Relaxed structures: AuPd3In4

In AuPd3In4, every Pd atom was replaced by Co, Ni or Ag. Each began in the structure of AuPd3In4, and the atoms and the lattice relaxed within its symmetry.

AuPd3In4 (P3m1), unstable to distortion according to a learned potential, relaxed in PBEsol (VASP):
{"group": "P3m1", "cell": {"a": 3.182, "c": 17.209}, "sites": [["Au", "1b", "1/3", "2/3", 0.629], ["In", "1a", 0, 0, 0.2604], ["In", "1a", 0, 0, 0.4999], ["In", "1a", 0, 0, 0.7578], ["In", "1b", "1/3", "2/3", 0.1071], ["Pd", "1a", 0, 0, 0.9931], ["Pd", "1c", "2/3", "1/3", 0.3803], ["Pd", "1c", "2/3", "1/3", 0.8725]]}

AuCo3In4 (P3m1), spin-polarized, unstable to distortion according to a learned potential, relaxed in PBEsol (VASP):
{"group": "P3m1", "cell": {"a": 3.16, "c": 16.24}, "sites": [["Au", "1b", "1/3", "2/3", 0.6323], ["Co", "1a", 0, 0, 0.9738], ["Co", "1c", "2/3", "1/3", 0.3772], ["Co", "1c", "2/3", "1/3", 0.894], ["In", "1a", 0, 0, 0.2614], ["In", "1a", 0, 0, 0.4933], ["In", "1a", 0, 0, 0.7707], ["In", "1b", "1/3", "2/3", 0.0974]]}

AuNi3In4 (P3m1), held on the lattice of AuPd3In4, relaxed in PBEsol (VASP):
{"group": "P3m1", "cell": {"a": 3.182, "c": 17.21}, "sites": [["Au", "1b", "1/3", "2/3", 0.6338], ["In", "1a", 0, 0, 0.2684], ["In", "1a", 0, 0, 0.4964], ["In", "1a", 0, 0, 0.7718], ["In", "1b", "1/3", "2/3", 0.0877], ["Ni", "1a", 0, 0, 0.9763], ["Ni", "1c", "2/3", "1/3", 0.3826], ["Ni", "1c", "2/3", "1/3", 0.883]]}
